Relaxed structures: HfZrO4

The outermost plane of O on both faces of a (010) film of HfZrO4 was replaced by S or Se. The film has 24 atoms in its cell. They relaxed, at the in-plane lattice that an earlier step gave it.

A (010) film of HfZrO4, about 7 Å thick ({100} on the underlying tetragonal axes), relaxed in PBEsol (GPAW):
24
Lattice="10.308 0 0 0 3.569 0 0 0 18.3539" pbc="T T F"
O 2.952 0 6.33
O 0.548 0 6.401
O 5.693 0 6.398
O 8.108 0 6.353
Hf 1.807 1.784 6.751
Zr 6.966 1.784 6.761
Zr 4.338 0 7.854
Hf 9.492 0 7.874
O 3.22 1.784 8.152
O 8.378 1.784 8.165
O 0.538 1.784 8.324
O 5.699 1.784 8.319
O 4.609 0 10.034
O 9.77 0 10.03
O 1.93 0 10.189
O 7.088 0 10.202
Hf 0.816 1.784 10.48
Zr 5.97 1.784 10.499
Zr 3.342 0 11.593
Hf 8.501 0 11.603
O 2.2 1.784 12.001
O 4.615 1.784 11.956
O 7.357 1.784 12.024
O 9.76 1.784 11.953

A (010) film of HfZrO4, about 7 Å thick ({100} on the underlying tetragonal axes), with S for the outermost O, relaxed in PBEsol (GPAW):
24
Lattice="10.308 0 0 0 3.569 0 0 0 18.6693" pbc="T T F"
S 3.092 0 5.719
S 8.249 0 5.709
S 5.475 0 5.778
S 0.338 0 5.859
Zr 6.899 1.784 6.821
Hf 1.778 1.784 6.863
Zr 4.303 0 8.097
Hf 9.417 0 8.108
O 3.193 1.784 8.329
O 8.348 1.784 8.303
O 0.491 1.784 8.478
O 5.646 1.784 8.471
O 4.662 0 10.198
O 9.817 0 10.192
O 7.115 0 10.341
O 1.96 0 10.366
Hf 0.891 1.784 10.561
Zr 6.005 1.784 10.572
Zr 3.409 0 11.848
Hf 8.53 0 11.807
S 9.97 1.784 12.81
S 4.833 1.784 12.892
S 2.059 1.784 12.96
S 7.216 1.784 12.951

A (010) film of HfZrO4, about 7 Å thick ({100} on the underlying tetragonal axes), with Se for the outermost O, relaxed in PBEsol (GPAW):
24
Lattice="10.308 0 0 0 3.569 0 0 0 18.6693" pbc="T T F"
Se 7.772 0 5.04
Se 5.181 0 5.177
Se 2.779 0 5.609
Se 10.214 0 5.991
Zr 6.555 1.784 6.605
Hf 1.541 1.784 7.011
O 8.117 1.784 7.919
Zr 4.235 0 8.08
Hf 9.035 0 8.417
O 5.466 1.784 8.427
O 0.172 1.784 8.517
O 2.832 1.784 8.654
O 7.476 0 10.015
O 4.842 0 10.242
O 10.136 0 10.152
Hf 1.273 1.784 10.252
Zr 6.073 1.784 10.59
O 2.191 0 10.751
Hf 8.767 0 11.658
Zr 3.753 0 12.065
Se 0.094 1.784 12.679
Se 7.529 1.784 13.06
Se 5.127 1.784 13.493
Se 2.536 1.784 13.629
